Crystal record: Cu5SbTe2 (I4/mmm)

This crystal was built from Ni5AsTe2 (I4/mmm) by replacing As by Sb, then replacing Ni by Cu.

Method
The geometry is from rVV10 (420 eV cutoff) under symmetry constraints. Single-point runs followed with the hybrid HSE06. Values from r2SCAN+rVV10 follow a separate relaxation.

Computing times, on virtual CPUs of a shared AMD EPYC server
Method | k-points | One run
rVV10 | 9×9×9 | 68 s on 1 CPU
r2SCAN+rVV10 | 9×9×9 | 56 s on 1 CPU
HSE06 | 7×7×7 | 1.9 min on 8 CPUs
One run is the wall time to compute the 8-atom cell from scratch, at fixed geometry with those k-points, plus any analysis of its bands, orbitals and charges, which differs between methods.

HSE06 tends to make a metal's bands too wide and its moments too large, so a GGA is often nearer to measurement. The density of states is a broadened average over interpolated bands, and can be 20% or more from the value at the Fermi level itself. The geometry comes from the rVV10 functional, which tends to make lattice constants too large, by up to about 3%.

Structure
{"space_group": "I4/mmm (No. 139)", "abc_angstrom": [3.984, 3.984, 19.782], "angles": [90, 90, 90], "sites": [["Cu", "2a", 0, 0, 0], ["Cu", "8g", 0, 0.5, 0.0973], ["Sb", "2b", 0, 0, 0.5], ["Te", "4e", 0, 0, 0.1839]]}

Properties
Property | rVV10 | HSE06 | r2SCAN+rVV10
Formation energy (eV/atom) | 0.046 | n/a | −0.012
Volume per atom (Å³) | 19.62 | n/a | 18.61
Bulk modulus (GPa) | 45 | n/a | 46
Density of states at E_F (states/eV per atom) | 0.41 | 0.32 | 0.34
Shear modulus (GPa) | 18 | n/a | 22
Highest phonon at Γ (cm⁻¹) | 179 | n/a | 200

It has no band gap in rVV10, and the states at the Fermi level are mainly Te p and Cu d. It has none in HSE06 either.

Stability
At 0 K, rVV10 finds no imaginary vibration at the zone centre. In rVV10 it is unstable against its elements.